Tetragonal Mn2Zr2CSn2 from first principles

Mn2Zr2CSn2 was derived from Mn2Zr2CGe2 (I4/mmm) by replacing Ge by Sn.

How was it computed?
Structure relaxed by PBEsol in the program VASP. Also run on that structure: the hybrid HSE06 (our DFT code).

Computing times, on virtual CPUs of a shared AMD EPYC server
Method | k-points | One run
PBEsol (VASP) | 9×9×9 | not given
MS0 (VASP) | 9×9×9 | not given
r2SCAN (our DFT code) | 9×9×9 | 80 s on 1 CPU
HSE06 (our DFT code) | 7×7×7 | 60 s on 8 CPUs
HSEsol (our DFT code) | 7×7×7 | 60 s on 8 CPUs
PBEsol+DMFT (w2dynamics) | 8×8×8 | not given
One run is the wall time to compute the 7-atom cell from scratch, at fixed geometry with those k-points, plus any analysis of its bands, orbitals and charges, which differs between methods. DMFT's k-points and times are for primitive cells, which can have fewer atoms, and one run covers its bands and all the iterations of its loop.

The formation energy's elemental references include diamond-cubic C and antiferromagnetic fcc Mn. The anisotropy is the energy with the spins across an axis, as a mean over such directions, less that with them along it. Here that axis is the crystal's main axis of symmetry. It is the spin-orbit part alone, with no dipolar or shape energy, for a perfectly ordered crystal at 0 K, from the magnetic force theorem on a finer k-mesh than the one listed (in the first method, 16×16×16). In tests on 17 metals, PBEsol gave the measured sign for 16, but came within a factor of two for only 10. HSE06 tends to make a metal's bands too wide and its moments too large, so a GGA is often nearer to measurement. Bulk Mn2Zr2CSn2 was computed with parallel spins. At its relaxed geometry under PBEsol, the lower of two antiparallel starts ends within 15 meV per magnetic atom, so the true order is left open.

Where are the atoms?
Tetragonal, I4/mmm (No. 139), with a = 4.054 Å, c = 14.293 Å
C 2a (0, 0, 0)
Mn 4c (0, 1/2, 0)
Sn 4e (0, 0, 0.3668)
Zr 4e (0, 0, 0.1584)

What is known of its stability?
At 0 K, PBEsol in our DFT code finds it unstable against strain, though r2SCAN in our DFT code finds no imaginary vibration at the zone centre.

What does the calculation predict?
Method | Formation energy (eV/atom) | Spin moment per atom (μB) | Volume per atom (Å³) | Magnetocrystalline anisotropy (positive for an easy axis), in meV/atom
PBEsol | −0.400 | 0.82 | 16.78 | 0.058
HSE06 | n/a | 1.08 | n/a | n/a

It has no band gap in PBEsol, and the states at the Fermi level are mainly Mn d and Zr d. It has none in HSE06 or HSEsol either. LDA in our DFT code disagrees on the spin moment per atom, giving 0.32 μB. Dynamical mean-field theory (PBEsol+DMFT in w2dynamics; U = 6 eV and J = 0.76 eV on Mn d) describes the paramagnet at 600 K. Such results depend on U and J. The paramagnet is a bad metal, in which d electrons of Mn scatter too strongly to form quasiparticles, so it has no mass enhancement. It has unscreened d moments of up to 2.4 μB.